Relaxed structures: In3GaSe4

Sheets with different numbers of (001) layers were taken from layered In3GaSe4, stacked as in the bulk. Indices refer to the conventional cell of the ordered crystal (P21/m). On the hexagonal axes of the simpler crystal in which Ga and In aren't told apart, (001) is of the type {0001}. Each sheet stands free in vacuum, and its atoms and in-plane lattice relaxed.

A sheet of In3GaSe4 (P21/m), 1 layer, relaxed in PBE+D3(BJ) (VASP):
8
Lattice="3.9556 0 0 0 6.8682 0 0 0 18.3401" pbc="T T F"
Se 2.967 0.662 6.484
Se 0.989 3.905 6.617
Ga 2.967 2.813 7.735
In 0.989 6.318 7.795
In 2.967 2.827 10.381
In 0.989 6.303 10.569
Se 0.989 3.949 11.749
Se 2.967 0.611 11.86

A sheet of In3GaSe4 (P21/m), 2 layers, relaxed in PBE+D3(BJ) (VASP):
16
Lattice="3.9569 0 0 0 6.872 0 0 0 26.6247" pbc="T T F"
Se 2.968 0.661 6.482
Se 0.989 3.907 6.608
Ga 2.968 2.816 7.726
In 0.989 6.318 7.789
In 2.968 2.831 10.37
In 0.989 6.297 10.563
Se 0.989 3.944 11.743
Se 2.968 0.611 11.839
Se 0.989 6.225 14.785
Se 2.968 2.892 14.882
In 2.968 0.54 16.062
In 0.989 4.006 16.254
In 2.968 0.519 18.836
Ga 0.989 4.021 18.898
Se 2.968 2.93 20.016
Se 0.989 6.176 20.143
